Relaxed structures: LaMn7O12

In LaMn7O12, one Mn atom in 14 (4-fold site) was replaced by Co, Ge or Sn. All runs used one cell of 40 atoms, in which the atoms and the lattice relaxed.

LaMn7O12 (Im-3), spin-polarized, relaxed in PBEsol:
{"group": "Im-3", "cell": {"a": 7.39}, "sites": [["La", "2a", 0, 0, 0], ["Mn", "6b", 0, 0, 0.5], ["Mn", "8c", 0.25, 0.25, 0.25], ["O", "24g", 0, 0.1768, 0.3083]]}

Co substituting for Mn (4-fold site) in LaMn7O12 (Im-3), 1 in 14, spin-polarized, relaxed in r2SCAN:
{"group": "Pmmm", "cell": {"a": 7.407, "b": 7.452, "c": 7.458}, "sites": [["Co", "1c", 0, 0, 0.5], ["La", "1a", 0, 0, 0], ["La", "1h", 0.5, 0.5, 0.5], ["Mn", "8A", 0.2484, 0.2496, 0.2506], ["Mn", "1b", 0.5, 0, 0], ["Mn", "1d", 0.5, 0, 0.5], ["Mn", "1e", 0, 0.5, 0], ["Mn", "1f", 0.5, 0.5, 0], ["Mn", "1g", 0, 0.5, 0.5], ["O", "4u", 0, 0.1809, 0.3023], ["O", "4v", 0.5, 0.3232, 0.1917], ["O", "4w", 0.309, 0, 0.1764], ["O", "4x", 0.1912, 0.5, 0.324], ["O", "4y", 0.1783, 0.3105, 0], ["O", "4z", 0.3235, 0.1912, 0.5]]}

Co substituting for Mn (4-fold site) in LaMn7O12 (Im-3), 1 in 14, spin-polarized, relaxed in PBEsol:
{"group": "Pmmm", "cell": {"a": 7.338, "b": 7.366, "c": 7.383}, "sites": [["Co", "1b", 0.5, 0, 0], ["La", "1a", 0, 0, 0], ["La", "1h", 0.5, 0.5, 0.5], ["Mn", "8A", 0.2522, 0.2487, 0.2473], ["Mn", "1c", 0, 0, 0.5], ["Mn", "1d", 0.5, 0, 0.5], ["Mn", "1e", 0, 0.5, 0], ["Mn", "1f", 0.5, 0.5, 0], ["Mn", "1g", 0, 0.5, 0.5], ["O", "4u", 0, 0.3072, 0.1762], ["O", "4v", 0.5, 0.1934, 0.3254], ["O", "4w", 0.1778, 0, 0.308], ["O", "4x", 0.3222, 0.5, 0.1912], ["O", "4y", 0.312, 0.1766, 0], ["O", "4z", 0.1914, 0.322, 0.5]]}

Ge substituting for Mn (4-fold site) in LaMn7O12 (Im-3), 1 in 14, spin-polarized, relaxed in r2SCAN:
{"group": "Pmmm", "cell": {"a": 7.435, "b": 7.441, "c": 7.57}, "sites": [["Ge", "1e", 0, 0.5, 0], ["La", "1a", 0, 0, 0], ["La", "1h", 0.5, 0.5, 0.5], ["Mn", "8A", 0.2504, 0.2494, 0.2524], ["Mn", "1b", 0.5, 0, 0], ["Mn", "1c", 0, 0, 0.5], ["Mn", "1d", 0.5, 0, 0.5], ["Mn", "1f", 0.5, 0.5, 0], ["Mn", "1g", 0, 0.5, 0.5], ["O", "4u", 0, 0.1755, 0.3098], ["O", "4v", 0.5, 0.3238, 0.1898], ["O", "4w", 0.3069, 0, 0.1723], ["O", "4x", 0.19, 0.5, 0.3256], ["O", "4y", 0.17, 0.3207, 0], ["O", "4z", 0.3243, 0.1895, 0.5]]}

Ge substituting for Mn (4-fold site) in LaMn7O12 (Im-3), 1 in 14, spin-polarized, relaxed in PBEsol:
{"group": "Pmmm", "cell": {"a": 7.396, "b": 7.409, "c": 7.464}, "sites": [["Ge", "1e", 0, 0.5, 0], ["La", "1a", 0, 0, 0], ["La", "1h", 0.5, 0.5, 0.5], ["Mn", "8A", 0.2507, 0.249, 0.2521], ["Mn", "1b", 0.5, 0, 0], ["Mn", "1c", 0, 0, 0.5], ["Mn", "1d", 0.5, 0, 0.5], ["Mn", "1f", 0.5, 0.5, 0], ["Mn", "1g", 0, 0.5, 0.5], ["O", "4u", 0, 0.1756, 0.3084], ["O", "4v", 0.5, 0.3239, 0.1917], ["O", "4w", 0.3071, 0, 0.1743], ["O", "4x", 0.1895, 0.5, 0.3234], ["O", "4y", 0.173, 0.3161, 0], ["O", "4z", 0.3239, 0.1911, 0.5]]}

Sn substituting for Mn (4-fold site) in LaMn7O12 (Im-3), 1 in 14, spin-polarized, relaxed in r2SCAN:
{"group": "Pmmm", "cell": {"a": 7.43, "b": 7.508, "c": 7.595}, "sites": [["La", "1a", 0, 0, 0], ["La", "1h", 0.5, 0.5, 0.5], ["Mn", "8A", 0.2533, 0.2522, 0.2466], ["Mn", "1b", 0.5, 0, 0], ["Mn", "1d", 0.5, 0, 0.5], ["Mn", "1e", 0, 0.5, 0], ["Mn", "1f", 0.5, 0.5, 0], ["Mn", "1g", 0, 0.5, 0.5], ["O", "4u", 0, 0.1799, 0.3022], ["O", "4v", 0.5, 0.3255, 0.1916], ["O", "4w", 0.3089, 0, 0.1732], ["O", "4x", 0.1932, 0.5, 0.3267], ["O", "4y", 0.1772, 0.3118, 0], ["O", "4z", 0.3178, 0.1835, 0.5], ["Sn", "1c", 0, 0, 0.5]]}

Sn substituting for Mn (4-fold site) in LaMn7O12 (Im-3), 1 in 14, spin-polarized, relaxed in PBEsol:
{"group": "Pmmm", "cell": {"a": 7.306, "b": 7.446, "c": 7.579}, "sites": [["La", "1a", 0, 0, 0], ["La", "1h", 0.5, 0.5, 0.5], ["Mn", "8A", 0.252, 0.2532, 0.2456], ["Mn", "1b", 0.5, 0, 0], ["Mn", "1d", 0.5, 0, 0.5], ["Mn", "1e", 0, 0.5, 0], ["Mn", "1f", 0.5, 0.5, 0], ["Mn", "1g", 0, 0.5, 0.5], ["O", "4u", 0, 0.1879, 0.2888], ["O", "4v", 0.5, 0.3255, 0.1932], ["O", "4w", 0.3073, 0, 0.1738], ["O", "4x", 0.195, 0.5, 0.3272], ["O", "4y", 0.1822, 0.3137, 0], ["O", "4z", 0.3151, 0.1847, 0.5], ["Sn", "1c", 0, 0, 0.5]]}
